Relaxed structures: AlSb

Biaxial strain was applied to AlSb in the (11-20) plane. Positive strain is tensile. The atoms and the rest of the lattice relaxed, so that the only stress is the imposed one.

AlSb (P63mc), relaxed in AM05 (SIESTA):
{"group": "P6_3mc", "cell": {"a": 4.369, "c": 7.182}, "sites": [["Al", "2b", "1/3", "2/3", 0.0122], ["Sb", "2b", "1/3", "2/3", 0.6378]]}

AlSb (P63mc), -0.5% biaxial strain in the (11-20) plane, relaxed in PBE (VASP):
{"group": "Cmc2_1", "cell": {"a": 4.409, "b": 7.574, "c": 7.196}, "sites": [["Al", "4a", 0, 0.3335, 0.9876], ["Sb", "4a", 0, 0.3322, 0.3624]]}

AlSb (P63mc), -0.5% biaxial strain in the (11-20) plane, relaxed in AM05 (SIESTA):
{"group": "Cmc2_1", "cell": {"a": 4.383, "b": 7.53, "c": 7.147}, "sites": [["Al", "4a", 0, 0.3335, 0.9875], ["Sb", "4a", 0, 0.3322, 0.3625]]}

AlSb (P63mc), +0.5% biaxial strain in the (11-20) plane, relaxed in PBE (VASP):
{"group": "Cmc2_1", "cell": {"a": 4.382, "b": 7.65, "c": 7.268}, "sites": [["Al", "4a", 0, 0.3333, 0.4882], ["Sb", "4a", 0, 0.3343, 0.8618]]}

AlSb (P63mc), +0.5% biaxial strain in the (11-20) plane, relaxed in AM05 (SIESTA):
{"group": "Cmc2_1", "cell": {"a": 4.355, "b": 7.606, "c": 7.218}, "sites": [["Al", "4a", 0, 0.3332, 0.4881], ["Sb", "4a", 0, 0.3344, 0.8619]]}

AlSb (P63mc), +1% biaxial strain in the (11-20) plane, relaxed in PBE (VASP):
{"group": "Cmc2_1", "cell": {"a": 4.369, "b": 7.688, "c": 7.304}, "sites": [["Al", "4a", 0, 0.3332, 0.4884], ["Sb", "4a", 0, 0.3351, 0.8616]]}

AlSb (P63mc), +1% biaxial strain in the (11-20) plane, relaxed in AM05 (SIESTA):
{"group": "Cmc2_1", "cell": {"a": 4.343, "b": 7.643, "c": 7.254}, "sites": [["Al", "4a", 0, 0.3332, 0.4884], ["Sb", "4a", 0, 0.3352, 0.8616]]}

AlSb (P63mc), +1% biaxial strain in the (11-20) plane, other dimensions held, relaxed in PBE (VASP):
{"group": "Cmc2_1", "cell": {"a": 4.395, "b": 7.688, "c": 7.304}, "sites": [["Al", "4a", 0, 0.3333, 0.4882], ["Sb", "4a", 0, 0.3344, 0.8618]]}

AlSb (P63mc), +1% biaxial strain in the (11-20) plane, other dimensions held, relaxed in AM05 (SIESTA):
{"group": "Cmc2_1", "cell": {"a": 4.369, "b": 7.643, "c": 7.254}, "sites": [["Al", "4a", 0, 0.3332, 0.4881], ["Sb", "4a", 0, 0.3345, 0.8619]]}
